Relaxed structures: CoNiGeSi

In CoNiGeSi, every Ni atom was replaced by Pd, Ir or Pt. Each began in the structure of CoNiGeSi, and the atoms and the lattice relaxed within its symmetry.

CoPdGeSi (Pmn21), held on the lattice of CoNiGeSi, relaxed in PBEsol (VASP):
{"group": "Pmn2_1", "cell": {"a": 3.211, "b": 5.258, "c": 5.795}, "sites": [["Co", "2a", 0, 0.7651, 0.8081], ["Ge", "2a", 0, 0.4167, 0.0796], ["Pd", "2a", 0, 0.2554, 0.6871], ["Si", "2a", 0, 0.9401, 0.4251]]}
